Computed properties of Ca4SiGe7 (R3m)

Ca4SiGe7 was built from CaSi2 (R-3m) by replacing 87.5% of the Si by Ge in an ordered pattern.

Method
The geometry is from r2SCAN (VASP, 500 eV cutoff) under symmetry constraints. Values from the machine-learned potential PET-OMat-S follow a separate relaxation.

Computing times, on virtual CPUs of a shared Intel Xeon server
Method | k-points | One run
r2SCAN (VASP) | 5×5×5 | 3.7 min on 4 CPUs
PET-OMat-S | n/a | under 1 s on 1 CPU
One run is the wall time to compute the 12-atom cell from scratch, at fixed geometry with those k-points, plus any analysis of its bands, orbitals and charges, which differs between methods.

The density of states is a broadened average over interpolated bands, and can be 20% or more from the value at the Fermi level itself.

Properties
Property | Method and value
Formation energy (eV/atom) | r2SCAN gives −0.538, PET-OMat-S gives −0.472
Volume per atom (Å³) | r2SCAN gives 23.72, PET-OMat-S gives 24.28
Bulk modulus (GPa) | PET-OMat-S gives 48
Density of states within 0.4 eV of E_F (states/eV per atom) | r2SCAN gives 0.20

It has no band gap in r2SCAN, and the states at the Fermi level are mainly Ca d and Ge p.

Stability
At 0 K, PET-OMat-S finds no imaginary vibration at the zone centre. Its r2SCAN energy of mixing from CaSi2 and CaGe2 in the R-3m structure is +3 meV/atom.

Structure
The crystal is trigonal (R3m). Its primitive cell in POSCAR format:
Ca4SiGe7
1.0
-3.956 2.284 -5.2506
3.956 2.284 -5.2506
0 -4.5679 -5.2506
Ge Si Ca
7 1 4
Direct
0.2026 0.1966 0.2026
0.2026 0.7026 0.6966
0.7017 0.2017 0.7017
0.6966 0.7026 0.2026
0.7981 0.2981 0.299
0.7981 0.799 0.7981
0.299 0.2981 0.7981
0.3012 0.8012 0.3012
0.0009 0.9979 0.0009
0.0009 0.5009 0.4979
0.5006 0.0006 0.5006
0.4979 0.5009 0.0009